Relaxed structures: Ba2GeTe2F2

One point defect at a time was put into Ba2GeTe2F2: F vacancy (site 1 of 2); Te-on-Ge antisite; Ba vacancy. The perfect cell has 28 atoms. Its lattice was held, and the atoms relaxed.

Ba2GeTe2F2 (P-4m2), relaxed in r2SCAN+SOC:
{"group": "P-4m2", "cell": {"a": 4.501, "c": 10.145}, "sites": [["Ba", "2g", 0, 0.5, 0.3588], ["F", "1c", 0.5, 0.5, 0.5], ["F", "1d", 0, 0, 0.5], ["Ge", "1a", 0, 0, 0], ["Te", "2g", 0, 0.5, 0.8165]]}

A neutral F vacancy (site 1 of 2) in Ba2GeTe2F2 (P-4m2), 28-atom cell, relaxed in r2SCAN:
{"group": "I-4m2", "cell": {"a": 9.001, "c": 20.299}, "sites": [["Ba", "8i", 0, 0.2324, 0.3255], ["Ba", "8i", 0, 0.2516, 0.8233], ["F", "2d", 0, 0.5, 0.75], ["F", "4e", 0, 0, 0.2515], ["F", "8h", 0.2463, 0.2537, 0.75], ["Ge", "8g", 0.2322, 0.2322, 0], ["Te", "8i", 0, 0.2524, 0.5769], ["Te", "8i", 0, 0.2637, 0.1064]]}

A neutral F vacancy (site 1 of 2) in Ba2GeTe2F2 (P-4m2), 28-atom cell, relaxed in PBEsol:
{"group": "I-4m2", "cell": {"a": 8.861, "c": 20.166}, "sites": [["Ba", "8i", 0, 0.2328, 0.8255], ["Ba", "8i", 0, 0.2516, 0.3232], ["F", "2c", 0, 0.5, 0.25], ["F", "4e", 0, 0, 0.2495], ["F", "8h", 0.2482, 0.2518, 0.25], ["Ge", "8g", 0.2324, 0.2324, 0.5], ["Te", "8i", 0, 0.2524, 0.0793], ["Te", "8i", 0, 0.263, 0.6045]]}

A neutral F vacancy (site 1 of 2) in Ba2GeTe2F2 (P-4m2), 28-atom cell, relaxed in r2SCAN+SOC:
{"group": "I-4m2", "cell": {"a": 9.002, "c": 20.291}, "sites": [["Ba", "8i", 0, 0.2324, 0.3254], ["Ba", "8i", 0, 0.2517, 0.8234], ["F", "2d", 0, 0.5, 0.75], ["F", "4e", 0, 0, 0.2515], ["F", "8h", 0.2462, 0.2538, 0.75], ["Ge", "8g", 0.2319, 0.2319, 0], ["Te", "8i", 0, 0.2524, 0.5769], ["Te", "8i", 0, 0.2637, 0.1066]]}

A neutral Te-on-Ge antisite in Ba2GeTe2F2 (P-4m2), 28-atom cell, relaxed in r2SCAN:
28
Lattice="9.0009 0 0 0 -9.0009 0 -4.5004 4.5004 -10.1496" pbc="T T T"
Ge -0.016 -0.01 -10.094
Te 4.485 -3.743 -9.677
Te -2.227 0.024 -8.305
Te 2.196 0.024 -8.305
Te -2.148 -4.521 -8.183
Te 2.116 -4.521 -8.183
Ba 4.485 -2.194 -6.513
Ba 4.485 2.208 -6.517
Ba -0.016 -2.216 -6.448
Ba -0.016 2.15 -6.435
F -0.016 -4.552 -5.144
F 4.485 -4.51 -5.133
F 2.261 -2.233 -5.072
F 6.708 -2.233 -5.072
F 2.257 2.195 -5.064
F 6.713 2.195 -5.064
F -0.016 -0.036 -4.996
F 4.485 0.006 -5.048
Ba 2.248 -4.505 -3.697
Ba 6.721 -4.505 -3.697
Ba 2.237 -0.051 -3.573
Ba 6.733 -0.051 -3.573
Te -0.016 -6.697 -2.048
Te -0.016 -2.446 -1.954
Te 4.485 -2.261 -1.853
Te 4.485 -6.823 -1.829
Ge -0.016 -4.486 -0.139
Ge 4.485 -0.055 -0.067

A neutral Te-on-Ge antisite in Ba2GeTe2F2 (P-4m2), 28-atom cell, relaxed in PBEsol:
28
Lattice="8.8609 0 0 0 -8.8609 0 -4.4305 4.4305 -10.0828" pbc="T T T"
Ge -0.016 -0.014 -10.041
Te 4.415 -3.68 -9.634
Te -2.215 0.024 -8.245
Te 2.184 0.024 -8.245
Te -2.091 -4.449 -8.132
Te 2.06 -4.449 -8.132
Ba 4.415 -2.166 -6.486
Ba 4.415 2.176 -6.47
Ba -0.016 -2.175 -6.417
Ba -0.016 2.117 -6.397
F -0.016 -4.475 -5.107
F 4.415 -4.436 -5.105
F 2.225 -2.199 -5.043
F 6.605 -2.199 -5.043
F -0.016 -0.034 -4.967
F 4.415 0.002 -5.011
F 2.218 2.162 -5.029
F 6.612 2.162 -5.029
Ba 2.208 -4.428 -3.661
Ba 6.622 -4.428 -3.661
Ba 2.202 -0.058 -3.542
Ba 6.628 -0.058 -3.542
Te -0.016 -6.606 -2.051
Te -0.016 -2.387 -1.919
Te 4.415 -6.69 -1.832
Te 4.415 -2.246 -1.843
Ge -0.016 -4.452 -0.102
Ge 4.415 -0.049 -0.063

A neutral Te-on-Ge antisite in Ba2GeTe2F2 (P-4m2), 28-atom cell, relaxed in r2SCAN+SOC:
28
Lattice="9.0025 0 0 0 -9.0025 0 -4.5012 4.5012 -10.1453" pbc="T T T"
Ge -0.016 -0.009 -10.086
Te 4.485 -3.745 -9.676
Te -2.228 0.022 -8.298
Te 2.196 0.022 -8.298
Te -2.144 -4.525 -8.174
Te 2.112 -4.525 -8.174
Ba 4.485 -2.196 -6.512
Ba 4.485 2.208 -6.518
Ba -0.016 -2.217 -6.447
Ba -0.016 2.15 -6.428
F -0.016 -4.55 -5.139
F 4.485 -4.51 -5.132
F 2.262 -2.233 -5.07
F 6.709 -2.233 -5.07
F 2.26 2.196 -5.062
F 6.711 2.196 -5.062
F -0.016 -0.038 -4.992
F 4.485 0.005 -5.048
Ba 2.249 -4.505 -3.695
Ba 6.722 -4.505 -3.695
Ba 2.238 -0.051 -3.572
Ba 6.733 -0.051 -3.572
Te -0.016 -6.694 -2.061
Te -0.016 -2.443 -1.949
Te 4.485 -2.261 -1.856
Te 4.485 -6.823 -1.828
Ge -0.016 -4.491 -0.142
Ge 4.485 -0.056 -0.066

A neutral Ba vacancy in Ba2GeTe2F2 (P-4m2), 28-atom cell, relaxed in r2SCAN:
27
Lattice="9.0009 0 0 0 -9.0009 0 -4.5004 4.5004 -10.1496" pbc="T T T"
Ge 0 0.118 -10.133
Ge 0 4.383 -10.133
Te -2.087 -4.518 -8.464
Te 2.087 -4.518 -8.464
Te -2.087 0.017 -8.464
Te 2.087 0.017 -8.464
Ba 4.5 2.25 -6.586
Ba 0 -2.25 -6.549
Ba 0 2.25 -6.516
F -2.246 2.25 -5.158
F 2.246 2.25 -5.158
F 0 -4.53 -5.11
F 0 0.029 -5.11
F 4.5 -4.867 -4.876
F -1.961 -2.25 -4.891
F 1.961 -2.25 -4.891
F 4.5 0.367 -4.876
Ba 2.261 -4.478 -3.722
Ba 6.739 -4.478 -3.722
Ba 2.261 -0.022 -3.722
Ba 6.739 -0.022 -3.722
Te 0 -6.751 -2
Te 4.5 -2.25 -1.875
Te 0 -2.25 -1.637
Te 4.5 -6.751 -1.263
Ge 0 -8.911 -0.037
Ge 0 -4.59 -0.037

A neutral Ba vacancy in Ba2GeTe2F2 (P-4m2), 28-atom cell, relaxed in PBEsol:
27
Lattice="8.8609 0 0 0 -8.8609 0 -4.4305 4.4305 -10.0828" pbc="T T T"
Ge 0 0.134 -10.066
Ge 0 4.297 -10.066
Te -2.078 -4.43 -8.392
Te 2.078 -4.43 -8.392
Te -2.078 0 -8.392
Te 2.078 0 -8.392
Ba 0 -2.215 -6.502
Ba 0 2.215 -6.496
Ba 4.43 2.215 -6.535
F 0 -4.464 -5.085
F 0 0.033 -5.085
F -2.203 2.215 -5.127
F 2.203 2.215 -5.127
F -1.938 -2.215 -4.857
F 1.938 -2.215 -4.857
F 4.43 -4.781 -4.842
F 4.43 0.35 -4.842
Ba 2.221 -4.414 -3.688
Ba 6.64 -4.414 -3.688
Ba 2.221 -0.017 -3.688
Ba 6.64 -0.017 -3.688
Te 0 -6.646 -1.984
Te 4.43 -2.215 -1.894
Te 0 -2.215 -1.653
Te 4.43 -6.646 -1.283
Ge 0 -8.773 -0.035
Ge 0 -4.518 -0.035

A neutral Ba vacancy in Ba2GeTe2F2 (P-4m2), 28-atom cell, relaxed in r2SCAN+SOC:
27
Lattice="9.0025 0 0 0 -9.0025 0 -4.5012 4.5012 -10.1453" pbc="T T T"
Ge 0 0.118 -10.122
Ge 0 4.384 -10.122
Te -2.099 -4.51 -8.451
Te 2.099 -4.51 -8.451
Te -2.099 0.009 -8.451
Te 2.099 0.009 -8.451
Ba 4.501 2.251 -6.582
Ba 0 -2.251 -6.542
Ba 0 2.251 -6.519
F -2.243 2.251 -5.157
F 2.243 2.251 -5.157
F 0 -4.532 -5.112
F 0 0.031 -5.112
F 4.501 -4.869 -4.872
F -1.959 -2.251 -4.888
F 1.959 -2.251 -4.888
F 4.501 0.368 -4.872
Ba 2.261 -4.48 -3.723
Ba 6.741 -4.48 -3.723
Ba 2.261 -0.021 -3.723
Ba 6.741 -0.021 -3.723
Te 0 -6.752 -1.996
Te 4.501 -2.251 -1.883
Te 0 -2.251 -1.639
Te 4.501 -6.752 -1.294
Ge 0 -8.914 -0.035
Ge 0 -4.59 -0.035
